Relaxed structures from a DFT study of C on O's site in In2O3 (Ia-3)

They can include metastable forms and reference structures, such as a clean host or a free molecule. Learned potentials proposed many of the starting structures, and made any amorphous part.

A periodic cell (CIn32O47, charge -2), relaxed in r2SCAN:
80
Lattice="0 0 -10.1568 0 10.1568 0 10.1568 0 0" pbc="T T T"
In 2.528 2.888 -10.136
In 0.001 10.147 -10.139
O 3.69 1.356 -9.177
O 6.505 3.738 -9.196
O 1.418 6.419 -9.193
O 8.715 8.808 -9.172
O 9.169 1.432 -8.82
O 0.948 3.682 -8.82
O 6.044 6.501 -8.827
O 4.112 8.73 -8.837
O 6.408 0.961 -8.737
O 3.746 4.119 -8.734
O 8.808 6.061 -8.745
O 1.347 9.142 -8.734
In 5.081 2.535 -7.948
In 10.155 7.629 -7.944
In 2.881 0.006 -7.634
In 7.964 0.017 -7.617
In 2.188 5.084 -7.634
In 7.281 5.079 -7.628
In 0.013 2.531 -7.286
In 5.081 7.629 -7.286
O 1.315 0.954 -6.657
O 8.827 4.123 -6.536
O 3.747 6.051 -6.526
O 6.425 9.183 -6.513
O 4.1 1.443 -6.404
O 6.062 3.663 -6.43
O 0.963 6.498 -6.432
O 9.2 8.767 -6.404
O 8.682 1.367 -6.109
O 1.453 3.764 -6.105
O 6.508 6.426 -6.062
O 3.671 8.813 -6.071
In 5.099 0.009 -5.084
In 7.646 2.893 -5.08
In 0.022 5.045 -5.085
In 5.084 5.079 -5.09
In 2.546 7.254 -5.095
In 7.634 7.967 -5.081
In 0.004 0.064 -5.026
In 2.488 2.174 -5.022
O 6.57 1.338 -4.117
O 3.695 3.746 -4.137
O 8.745 6.423 -4.142
O 1.419 8.699 -4.142
O 9.119 3.74 -3.754
C 0.98 1.438 -3.718
O 6.403 4.121 -3.656
O 1.35 5.987 -3.661
O 4.114 6.495 -3.745
O 6.047 8.713 -3.745
O 3.898 0.915 -3.614
O 8.781 9.13 -3.63
In 5.093 2.527 -2.904
In 0.02 7.604 -2.906
In 2.157 0.056 -2.558
In 2.884 5.033 -2.558
In 7.956 5.095 -2.559
In 7.288 10.153 -2.541
In 0.01 2.521 -2.225
In 5.05 7.634 -2.209
O 8.776 0.93 -1.362
O 1.355 4.139 -1.383
O 6.412 6.056 -1.435
O 9.172 6.506 -1.353
O 3.701 9.189 -1.432
O 6.05 1.43 -1.342
O 4.12 3.64 -1.341
O 0.947 8.696 -1.327
O 8.738 3.729 -0.987
O 3.652 6.41 -0.981
O 6.476 8.812 -0.97
O 1.423 1.327 -0.774
In 5.056 0.016 -0.027
In 7.623 2.188 -0.004
In 5.077 5.072 -0.017
In 10.151 5.083 -0.013
In 7.613 7.284 -0.015
In 2.521 7.958 -0.023

A periodic cell (CIn32O47), relaxed in r2SCAN:
80
Lattice="0 0 -10.1568 0 10.1568 0 10.1568 0 0" pbc="T T T"
In 7.604 2.175 -10.154
In 2.583 2.885 -10.13
In 5.083 5.071 -10.148
In 7.611 7.277 -10.135
In 2.56 7.935 -10.114
In 0.006 10.096 -10.102
In 5.084 10.15 -10.131
O 3.68 1.347 -9.161
O 6.524 3.732 -9.202
O 1.414 6.423 -9.175
O 8.721 8.79 -9.146
O 9.198 1.429 -8.859
O 0.966 3.647 -8.869
O 6.041 6.505 -8.805
O 4.111 8.741 -8.787
O 6.407 0.969 -8.725
O 3.765 4.118 -8.727
O 8.82 6.046 -8.743
O 1.351 9.148 -8.714
In 5.074 2.531 -7.929
In 10.149 7.629 -7.916
In 2.231 5.124 -7.655
In 2.864 0.022 -7.597
In 7.274 5.086 -7.629
In 7.934 10.134 -7.631
In 0.004 2.544 -7.311
In 5.08 7.634 -7.253
O 1.301 0.963 -6.581
O 8.814 4.14 -6.542
O 3.753 6.079 -6.493
O 6.401 9.186 -6.48
O 4.07 1.466 -6.365
O 6.041 3.677 -6.432
O 0.999 6.561 -6.405
O 9.181 8.753 -6.366
O 8.62 1.357 -6.201
O 1.476 3.815 -6.197
O 6.523 6.422 -6.036
O 3.642 8.836 -6.031
In 7.611 2.842 -5.163
In 0.063 5.066 -5.155
In 5.037 0.018 -5.064
In 5.1 5.092 -5.08
In 2.543 7.318 -5.059
In 7.617 7.947 -5.06
In 10.062 0.138 -5.025
In 2.421 2.268 -5.043
O 9.582 3.205 -4.156
O 6.484 1.331 -4.108
O 3.732 3.753 -4.114
O 8.758 6.295 -4.107
O 1.412 8.91 -4.068
C 0.438 2.068 -3.995
O 6.561 4.075 -3.677
O 1.353 6.058 -3.662
O 4.118 6.503 -3.728
O 6.017 8.735 -3.727
O 3.642 0.979 -3.615
O 8.777 9.097 -3.615
In 5.085 2.53 -2.892
In 0.011 7.605 -2.885
In 2.887 5.054 -2.546
In 7.941 5.122 -2.501
In 2.243 10.085 -2.459
In 7.269 10.137 -2.526
In 5.077 7.609 -2.183
In 0.076 2.423 -1.967
O 1.371 4.117 -1.374
O 6.409 6.046 -1.411
O 3.766 9.149 -1.379
O 8.786 0.881 -1.328
O 6.036 1.408 -1.348
O 4.136 3.647 -1.344
O 9.18 6.503 -1.335
O 0.978 8.681 -1.313
O 8.744 3.713 -1.08
O 3.652 6.399 -0.96
O 1.532 1.23 -0.878
O 6.5 8.801 -0.949
In 0.012 5.09 0

A periodic cell (CIn32O47, charge +2, atomic moments summing to 1.4 μB), relaxed in r2SCAN:
80
Lattice="0 0 -10.1568 0 10.1568 0 10.1568 0 0" pbc="T T T"
In 7.588 2.186 -10.155
In 0.005 5.114 -10.15
In 2.59 2.887 -10.14
In 5.066 5.084 -10.137
In 7.596 7.281 -10.118
In 2.57 7.939 -10.11
In 0.005 10.094 -10.124
In 5.101 10.141 -10.128
O 3.66 1.334 -9.184
O 6.521 3.741 -9.203
O 1.42 6.422 -9.183
O 8.73 8.798 -9.168
O 9.2 1.429 -8.858
O 0.963 3.645 -8.861
O 6.042 6.5 -8.798
O 4.117 8.736 -8.79
O 6.419 0.972 -8.73
O 3.75 4.109 -8.73
O 8.82 6.032 -8.724
O 1.349 9.183 -8.712
In 5.078 2.533 -7.978
In 0 7.62 -7.96
In 2.233 5.117 -7.651
In 2.884 0.003 -7.609
In 7.271 5.082 -7.621
In 7.931 10.123 -7.642
In 10.155 2.544 -7.311
In 5.081 7.621 -7.258
O 1.342 0.986 -6.476
O 8.798 4.101 -6.457
O 3.752 6.062 -6.489
O 6.406 9.182 -6.485
O 4.122 1.431 -6.418
O 6.011 3.672 -6.448
O 1.012 6.568 -6.431
O 9.164 8.698 -6.411
O 8.688 1.316 -6.132
O 1.443 3.795 -6.13
O 6.525 6.412 -6.033
O 3.636 8.829 -6.03
In 2.583 2.285 -5.16
In 7.519 2.795 -5.21
In 0.04 5.151 -5.19
In 5.107 5.101 -5.076
In 2.558 7.302 -5.066
In 7.601 7.944 -5.067
In 5.042 10.141 -5.069
In 10.103 10.136 -5.133
O 6.451 1.32 -4.111
O 9.643 3.109 -4.089
O 3.723 3.754 -4.112
O 8.752 6.309 -4.096
O 1.407 8.916 -4.082
C 0.385 2.122 -4.021
O 3.584 1.012 -3.666
O 6.585 4.055 -3.692
O 1.338 6.058 -3.673
O 4.118 6.505 -3.728
O 6.031 8.729 -3.727
O 8.809 9.148 -3.653
In 5.082 2.534 -2.876
In 0.004 7.61 -2.868
In 2.891 5.082 -2.541
In 7.89 5.168 -2.488
In 2.28 10.046 -2.47
In 7.267 10.135 -2.533
In 5.08 7.611 -2.178
In 0.04 2.49 -1.863
O 8.818 0.925 -1.382
O 6.046 1.408 -1.353
O 4.123 3.657 -1.351
O 1.351 4.114 -1.398
O 6.384 6.059 -1.396
O 3.786 9.156 -1.382
O 9.166 6.518 -1.329
O 0.992 8.693 -1.321
O 8.706 3.753 -1.076
O 1.511 1.261 -0.981
O 3.642 6.406 -0.963
O 6.519 8.811 -0.958

A periodic cell (CIn32O47, charge +4), relaxed in r2SCAN:
80
Lattice="0 0 -10.1568 0 10.1568 0 10.1568 0 0" pbc="T T T"
In 0.126 0.018 -10.063
In 5.08 0.016 -10.101
In 7.56 2.313 -10.063
In 5.075 5.128 -10.134
In 10.155 5.09 -10.091
In 7.627 7.279 -10.137
In 2.587 7.948 -10.109
O 3.627 1.356 -9.214
O 6.487 3.811 -9.163
O 1.432 6.44 -9.182
O 8.778 8.855 -9.223
O 9.192 1.445 -8.927
O 0.98 3.64 -8.819
O 6.064 6.536 -8.815
O 4.118 8.748 -8.807
O 6.423 1.015 -8.725
O 3.739 4.133 -8.731
O 8.814 6.057 -8.716
O 1.367 9.211 -8.656
In 5.081 2.595 -7.98
In 0.004 7.595 -7.984
In 7.926 10.145 -7.658
In 2.945 0.011 -7.62
In 2.215 5.115 -7.63
In 7.275 5.089 -7.607
In 10.152 2.582 -7.288
In 5.06 7.599 -7.291
O 4.192 1.411 -6.475
O 8.815 4.106 -6.482
O 3.753 6.042 -6.496
O 6.408 9.178 -6.519
O 1.429 1.058 -6.437
O 6.06 3.635 -6.406
O 0.979 6.544 -6.417
O 9.129 8.674 -6.421
O 8.803 1.293 -6.072
O 1.432 3.769 -6.052
O 6.496 6.386 -6.071
O 3.635 8.826 -6.033
In 0.133 10.019 -5.361
In 2.754 2.359 -5.275
In 7.553 7.889 -5.167
In 7.625 2.847 -5.099
In 5.122 5.09 -5.08
In 10.156 5.134 -5.121
In 2.575 7.254 -5.09
In 5.054 10.14 -5.112
O 6.42 1.332 -4.103
O 3.708 3.781 -4.102
O 8.781 6.566 -4.063
O 1.372 8.838 -4.096
O 9.288 3.643 -3.761
O 6.094 8.692 -3.774
O 3.555 1.049 -3.717
O 6.496 4.099 -3.668
O 1.393 6.017 -3.679
O 4.146 6.526 -3.743
O 8.921 9.522 -3.486
C 9.572 0.383 -2.981
In 5.087 2.6 -2.871
In 0.149 7.474 -2.786
In 2.952 5.117 -2.532
In 7.957 5.106 -2.537
In 2.263 10.078 -2.512
In 6.951 10.141 -2.506
In 0.11 2.798 -2.162
In 5.099 7.579 -2.179
O 8.973 0.86 -1.914
O 1.404 4.225 -1.368
O 6.444 6.057 -1.413
O 3.798 9.206 -1.428
O 6.11 1.49 -1.294
O 4.139 3.675 -1.337
O 9.207 6.467 -1.318
O 0.99 8.76 -1.307
O 1.382 1.409 -1.145
O 8.745 3.682 -0.974
O 3.668 6.446 -0.964
O 6.486 8.825 -0.934
In 2.575 2.925 -0.001

A periodic cell (CIn32O47, charge -1, atomic moments summing to 0.6 μB), relaxed in r2SCAN:
80
Lattice="0 0 -10.1568 0 10.1568 0 10.1568 0 0" pbc="T T T"
In 2.539 2.878 -10.155
In 10.153 10.14 -10.151
O 3.679 1.346 -9.191
O 6.503 3.73 -9.202
O 1.419 6.414 -9.197
O 8.719 8.804 -9.181
O 9.175 1.423 -8.836
O 0.96 3.66 -8.84
O 6.044 6.496 -8.831
O 4.111 8.725 -8.834
O 1.344 9.148 -8.754
O 6.409 0.959 -8.741
O 3.744 4.11 -8.741
O 8.813 6.051 -8.746
In 5.08 2.532 -7.96
In 10.155 7.622 -7.957
In 7.957 0.005 -7.626
In 2.195 5.086 -7.642
In 7.276 5.075 -7.635
In 2.879 10.155 -7.645
In 0.001 2.536 -7.303
In 5.08 7.62 -7.289
O 1.316 0.961 -6.658
O 8.82 4.116 -6.535
O 3.744 6.049 -6.523
O 6.418 9.181 -6.512
O 4.103 1.43 -6.411
O 6.053 3.657 -6.437
O 0.971 6.515 -6.429
O 9.198 8.752 -6.413
O 8.687 1.358 -6.106
O 1.438 3.769 -6.113
O 6.508 6.42 -6.065
O 3.656 8.813 -6.07
In 10.155 0.031 -5.074
In 2.513 2.199 -5.084
In 7.626 2.883 -5.092
In 0.011 5.059 -5.099
In 5.087 5.078 -5.094
In 2.548 7.264 -5.089
In 7.622 7.96 -5.085
In 5.074 10.149 -5.082
O 6.521 1.332 -4.123
O 3.694 3.738 -4.141
O 8.739 6.412 -4.138
O 1.451 8.768 -4.1
C 0.926 1.517 -3.8
O 9.148 3.695 -3.768
O 6.414 4.108 -3.663
O 1.346 6.015 -3.668
O 4.113 6.491 -3.747
O 6.037 8.717 -3.747
O 3.799 0.918 -3.613
O 8.788 9.135 -3.647
In 5.082 2.526 -2.903
In 0.008 7.604 -2.905
In 2.881 5.04 -2.564
In 7.962 5.079 -2.563
In 2.188 0.006 -2.537
In 7.282 10.147 -2.549
In -0.001 2.532 -2.19
In 5.066 7.612 -2.207
O 8.786 0.936 -1.383
O 6.044 1.417 -1.353
O 4.115 3.639 -1.352
O 1.353 4.125 -1.397
O 6.419 6.041 -1.438
O 9.18 6.498 -1.357
O 3.723 9.17 -1.425
O 0.955 8.71 -1.345
O 8.734 3.726 -0.987
O 3.651 6.402 -0.985
O 6.49 8.804 -0.977
O 1.454 1.296 -0.886
In 5.071 -0.001 -0.02
In 7.612 2.182 -0.011
In 5.078 5.067 -0.019
In 10.154 5.079 -0.014
In 7.615 7.272 -0.015
In 2.531 7.945 -0.018

A periodic cell (CIn32O47, charge +1, atomic moments summing to 0.7 μB), relaxed in r2SCAN:
80
Lattice="0 0 -10.1568 0 10.1568 0 10.1568 0 0" pbc="T T T"
In 2.581 2.887 -10.138
In 0.005 5.111 -10.145
In 5.071 5.082 -10.13
In 7.6 7.285 -10.113
In 2.562 7.945 -10.105
In 0.005 10.108 -10.134
In 5.088 10.152 -10.124
O 3.657 1.342 -9.171
O 6.526 3.741 -9.199
O 1.415 6.431 -9.169
O 8.732 8.803 -9.162
O 9.202 1.433 -8.88
O 0.96 3.647 -8.867
O 6.042 6.503 -8.792
O 4.11 8.745 -8.781
O 6.411 0.977 -8.73
O 3.752 4.112 -8.725
O 8.821 6.046 -8.719
O 1.345 9.185 -8.717
In 5.074 2.534 -7.948
In -0.001 7.638 -7.926
In 2.866 0.02 -7.588
In 2.227 5.119 -7.646
In 7.278 5.082 -7.614
In 7.93 10.127 -7.642
In 0 2.535 -7.312
In 5.076 7.628 -7.251
O 1.317 0.981 -6.512
O 8.812 4.117 -6.477
O 3.752 6.068 -6.487
O 6.403 9.18 -6.483
O 4.091 1.457 -6.381
O 6.03 3.674 -6.436
O 1.001 6.559 -6.411
O 9.171 8.734 -6.377
O 8.636 1.343 -6.199
O 1.459 3.801 -6.161
O 6.523 6.416 -6.029
O 3.637 8.833 -6.027
In 7.568 2.809 -5.181
In 0.06 5.093 -5.155
In 5.043 0.001 -5.067
In 2.502 2.28 -5.066
In 5.107 5.096 -5.075
In 2.55 7.306 -5.06
In 7.608 7.938 -5.059
In 10.051 0.065 -5.042
O 6.476 1.32 -4.105
C 0.428 2.031 -4.058
O 9.632 3.077 -4.121
O 3.744 3.756 -4.104
O 8.759 6.283 -4.096
O 1.409 8.89 -4.071
O 6.58 4.061 -3.678
O 1.35 6.043 -3.66
O 4.121 6.505 -3.723
O 6.017 8.73 -3.725
O 3.639 0.986 -3.632
O 8.774 9.081 -3.61
In 5.092 2.529 -2.878
In 0.013 7.595 -2.871
In 2.901 5.069 -2.539
In 7.898 5.163 -2.485
In 2.267 10.055 -2.482
In 7.269 10.131 -2.527
In 5.073 7.618 -2.174
In 0.062 2.5 -1.95
O 8.824 0.936 -1.398
O 1.357 4.126 -1.389
O 6.387 6.063 -1.392
O 3.773 9.158 -1.373
O 6.049 1.408 -1.345
O 4.132 3.652 -1.341
O 9.168 6.517 -1.32
O 0.987 8.691 -1.316
O 8.724 3.747 -1.087
O 1.509 1.27 -0.985
O 3.643 6.406 -0.954
O 6.508 8.813 -0.945
In 7.601 2.188 -0.005

A periodic cell (CIn32O47, charge +3, atomic moments summing to 0.7 μB), relaxed in r2SCAN:
80
Lattice="0 0 -10.1568 0 10.1568 0 10.1568 0 0" pbc="T T T"
In 0.129 0.025 -10.062
In 5.079 0.019 -10.101
In 7.572 2.312 -10.073
In 5.077 5.126 -10.138
In 10.155 5.082 -10.098
In 7.631 7.283 -10.14
In 2.586 7.948 -10.111
O 3.63 1.358 -9.211
O 6.491 3.809 -9.17
O 1.431 6.439 -9.181
O 8.777 8.858 -9.218
O 9.187 1.447 -8.919
O 0.982 3.64 -8.823
O 6.065 6.537 -8.817
O 4.119 8.751 -8.806
O 6.422 1.018 -8.725
O 3.743 4.135 -8.733
O 8.817 6.059 -8.719
O 1.37 9.204 -8.66
In 5.077 2.592 -7.974
In 0.005 7.601 -7.98
In 7.929 10.152 -7.652
In 2.938 0.017 -7.619
In 2.215 5.112 -7.63
In 7.276 5.09 -7.612
In 10.153 2.582 -7.289
In 5.06 7.603 -7.291
O 1.418 1.055 -6.455
O 4.172 1.426 -6.46
O 8.814 4.11 -6.496
O 3.753 6.046 -6.499
O 6.407 9.182 -6.519
O 6.062 3.64 -6.41
O 0.98 6.548 -6.418
O 9.134 8.682 -6.411
O 8.797 1.298 -6.065
O 1.429 3.774 -6.057
O 6.496 6.39 -6.073
O 3.635 8.829 -6.036
In 0.132 10.038 -5.335
In 2.71 2.342 -5.229
In 7.557 7.893 -5.164
In 7.625 2.853 -5.098
In 5.117 5.089 -5.082
In 10.154 5.135 -5.126
In 2.574 7.26 -5.09
In 5.052 10.147 -5.11
O 6.433 1.332 -4.104
O 3.71 3.782 -4.103
O 8.779 6.563 -4.064
O 1.379 8.838 -4.094
O 9.271 3.658 -3.778
O 6.091 8.689 -3.775
O 3.589 1.034 -3.703
O 6.487 4.102 -3.667
O 1.392 6.019 -3.682
O 4.144 6.528 -3.744
O 8.906 9.491 -3.462
C 9.572 0.345 -2.958
In 5.086 2.596 -2.874
In 0.148 7.475 -2.787
In 2.949 5.112 -2.536
In 7.962 5.098 -2.539
In 2.26 10.089 -2.512
In 6.95 10.141 -2.508
In 0.149 2.791 -2.22
In 5.096 7.58 -2.181
O 8.962 0.852 -1.911
O 1.408 4.233 -1.364
O 6.446 6.056 -1.415
O 3.794 9.203 -1.423
O 6.11 1.49 -1.293
O 4.142 3.674 -1.335
O 9.205 6.466 -1.317
O 0.99 8.756 -1.306
O 1.387 1.405 -1.137
O 8.766 3.664 -0.997
O 3.67 6.444 -0.965
O 6.484 8.824 -0.932
In 2.573 2.922 -0.004

A periodic cell (CIn32O47, charge +4), relaxed in r2SCAN:
80
Lattice="0 0 -10.1568 0 10.1568 0 10.1568 0 0" pbc="T T T"
In 2.594 2.878 -10.15
In 10.154 10.09 -10.154
In 10.128 5.093 -10.128
In 7.585 7.282 -10.141
In 2.582 7.971 -10.145
In 5.114 10.135 -10.143
O 1.393 6.467 -9.264
O 3.656 1.336 -9.2
O 6.515 3.742 -9.236
O 8.725 8.803 -9.195
O 9.194 1.411 -8.87
O 3.769 4.109 -8.766
O 6.021 6.5 -8.829
O 4.11 8.738 -8.805
O 6.436 0.971 -8.749
O 8.808 6.028 -8.718
O 1.335 9.214 -8.697
O 1.041 3.702 -8.622
In 5.108 2.536 -8.034
In 10.142 7.618 -8.026
In 2.335 5.277 -7.817
In 7.231 5.088 -7.661
In 7.924 10.107 -7.664
In 2.895 0 -7.634
In 10.056 2.503 -7.338
In 5.09 7.63 -7.287
O 4.205 1.375 -6.483
O 5.986 3.688 -6.472
O 8.81 4.09 -6.497
O 3.742 6.059 -6.497
O 1.031 6.459 -6.508
O 6.408 9.193 -6.505
O 1.378 1.125 -6.386
O 9.172 8.65 -6.446
O 8.733 1.314 -6.059
O 6.527 6.423 -6.061
O 3.614 8.824 -6.044
In 2.819 2.212 -5.197
In 7.442 2.804 -5.224
In 9.949 5.404 -5.238
In 10.121 10.053 -5.208
In 5.122 5.141 -5.062
In 2.546 7.293 -5.065
In 7.556 7.995 -5.074
In 5.056 10.098 -5.068
O 0.956 3.392 -5.005
O 3.685 3.776 -4.17
O 6.423 1.328 -4.126
C 0.21 2.933 -4.066
O 1.405 8.948 -4.107
O 8.628 6.449 -4.038
O 9.261 3.599 -3.88
O 3.604 1.005 -3.662
O 6.524 4.083 -3.696
O 1.259 6.097 -3.713
O 4.079 6.508 -3.732
O 6.024 8.732 -3.727
O 8.825 9.233 -3.691
In 5.092 2.562 -2.864
In 10.113 7.654 -2.837
In 2.828 5.108 -2.546
In 7.888 5.136 -2.47
In 2.302 10.03 -2.473
In 7.254 10.15 -2.544
In 5.08 7.601 -2.187
In 0.03 2.468 -1.9
O 8.829 0.929 -1.415
O 6.043 1.416 -1.36
O 4.082 3.672 -1.394
O 6.38 6.061 -1.417
O 3.802 9.159 -1.397
O 1.335 4.1 -1.33
O 9.163 6.501 -1.323
O 0.996 8.71 -1.332
O 1.504 1.271 -1.024
O 8.723 3.736 -1.022
O 3.624 6.409 -0.976
O 6.523 8.816 -0.98
In 7.582 2.18 -0.025
In 5.072 5.082 -0.038

A periodic cell (CIn64O95, charge +4), relaxed in r2SCAN:
160
Lattice="-10.1568 -10.1568 0 -10.1568 0 -10.1568 0 -10.1568 -10.1568" pbc="T T T"
O -11.582 -11.502 -19.335
O -14.279 -13.797 -18.992
O -16.594 -16.199 -18.906
In -13.058 -15.229 -17.783
In -12.394 -10.159 -17.812
In -15.278 -12.711 -17.467
In -10.174 -7.597 -17.445
O -16.592 -14.267 -16.659
O -13.912 -11.139 -16.68
O -16.132 -18.924 -16.622
O -14.291 -16.661 -16.577
O -11.192 -11.656 -16.56
O -8.733 -9.122 -16.579
O -18.887 -16.569 -16.21
O -13.844 -13.929 -16.245
O -11.515 -8.887 -16.178
In -10.037 -10.306 -15.503
In -17.576 -17.98 -15.423
In -12.719 -17.436 -15.255
In -12.777 -12.432 -15.325
In -15.236 -15.218 -15.239
In -17.791 -13.027 -15.239
O -13.89 -18.963 -14.275
O -16.639 -16.54 -14.254
O -8.791 -11.494 -14.265
O -13.843 -8.846 -14.282
O -11.549 -13.74 -14.234
O -11.143 -16.608 -13.919
O -16.202 -13.784 -13.905
O -14.232 -11.65 -13.938
O -6.646 -9.115 -13.877
O -11.013 -6.583 -13.918
O -13.892 -16.185 -13.822
O -18.974 -14.27 -13.811
O -8.78 -14.301 -13.846
O -11.416 -10.811 -13.635
C -10.767 -9.792 -13.137
In -15.235 -17.746 -13.027
In -10.033 -12.847 -12.97
In -17.407 -15.177 -12.693
In -12.365 -15.23 -12.696
In -7.915 -10.252 -12.681
In -13.393 -10.19 -12.677
In -2.887 -10.156 -12.706
In -12.358 -5.075 -12.713
In -10.167 -17.764 -12.377
In -5.053 -12.723 -12.374
In -15.263 -12.729 -12.333
In -10.061 -7.394 -12.3
O -11.365 -9.312 -12.075
O -11.512 -19.337 -11.588
O -8.819 -16.198 -11.594
O -13.888 -14.25 -11.58
O -6.404 -11.155 -11.594
O -16.554 -11.102 -11.593
O -11.122 -13.824 -11.486
O -19.344 -11.585 -11.481
O -9.188 -11.568 -11.493
O -14.207 -8.676 -11.459
O -4.135 -8.737 -11.515
O -6.052 -6.478 -11.509
O -8.769 -5.952 -11.522
O -11.13 -3.691 -11.502
O -8.782 -8.77 -11.305
O -6.51 -13.903 -11.156
O -11.588 -16.576 -11.143
O -16.66 -13.882 -11.103
O -13.85 -11.499 -11.09
O -3.654 -11.505 -11.144
O -11.584 -6.488 -11.133
In -10.167 -20.302 -10.163
In -7.633 -17.436 -10.175
In -5.104 -15.214 -10.167
In -17.787 -12.341 -10.153
In -5.07 -10.163 -10.168
In -2.55 -7.954 -10.175
In -7.587 -7.251 -10.156
In -12.707 -2.878 -10.169
In -10.167 -15.264 -10.148
In -15.226 -15.228 -10.145
In -12.693 -13.05 -10.145
In -7.576 -12.393 -10.131
In -15.268 -10.155 -10.11
In -10.047 -10.173 -10.076
In -12.761 -7.876 -10.074
In -10.166 -5.047 -10.114
O -8.746 -13.895 -9.205
O -11.557 -11.473 -9.245
O -16.67 -8.808 -9.18
O -6.545 -8.83 -9.235
O -13.841 -6.368 -9.177
O -3.653 -6.419 -9.193
O -8.726 -3.731 -9.173
O -11.126 -8.729 -8.972
O -9.187 -16.665 -8.811
O -14.255 -13.807 -8.817
O -16.218 -11.597 -8.81
O -6.048 -11.568 -8.832
O -0.985 -8.736 -8.799
O -9.197 -6.524 -8.841
O -11.499 -14.271 -8.726
O -8.785 -11.154 -8.722
O -13.896 -9.166 -8.73
O -3.76 -9.18 -8.747
O -6.417 -6.049 -8.733
O -11.517 -4.108 -8.734
O -8.843 -0.94 -8.678
In -10.169 -12.714 -7.962
In -15.246 -7.583 -7.981
In -5.085 -7.613 -7.974
In -10.162 -2.56 -7.988
In -7.964 -15.212 -7.643
In -17.404 -10.177 -7.631
In -12.373 -10.181 -7.642
In -7.274 -10.143 -7.621
In -7.953 -5.084 -7.618
In -2.881 -5.094 -7.616
In -10.167 -7.614 -7.297
In -5.074 -2.561 -7.277
O -13.911 -11.143 -6.523
O -8.842 -9.182 -6.536
O -1.34 -6.073 -6.48
O -11.514 -6.041 -6.524
O -6.406 -4.122 -6.516
O -9.191 -13.81 -6.43
O -11.141 -11.579 -6.449
O -6.069 -8.724 -6.446
O -4.088 -6.54 -6.42
O -9.193 -3.629 -6.415
O -6.516 -11.501 -6.067
O -11.608 -8.809 -6.118
O -8.745 -6.409 -6.068
O -3.645 -3.756 -6.049
O -6.532 -1.339 -6.031
In -10.153 -15.208 -5.097
In -12.699 -12.363 -5.09
In -10.169 -10.155 -5.097
In -5.118 -10.157 -5.133
In -7.637 -7.955 -5.091
In -2.522 -7.323 -5.098
In -10.173 -5.069 -5.115
In -5.055 -5.1 -5.097
In -7.585 -2.923 -5.1
In -5.086 -0.028 -5.085
O -8.747 -11.493 -4.109
O -6.486 -6.425 -4.133
O -1.427 -3.761 -4.108
O -9.206 -8.724 -3.76
O -6.033 -3.676 -3.75
O -4.127 -1.415 -3.751
O -11.513 -11.133 -3.676
O -6.416 -9.191 -3.665
O -3.677 -6.095 -3.674
In -10.161 -12.693 -2.878
In -5.091 -7.594 -2.905
In -7.254 -5.115 -2.55
In -7.972 -10.153 -2.546
O -3.736 -4.132 -1.435
O -6.035 -6.524 -1.343
O -8.745 -8.816 -0.983
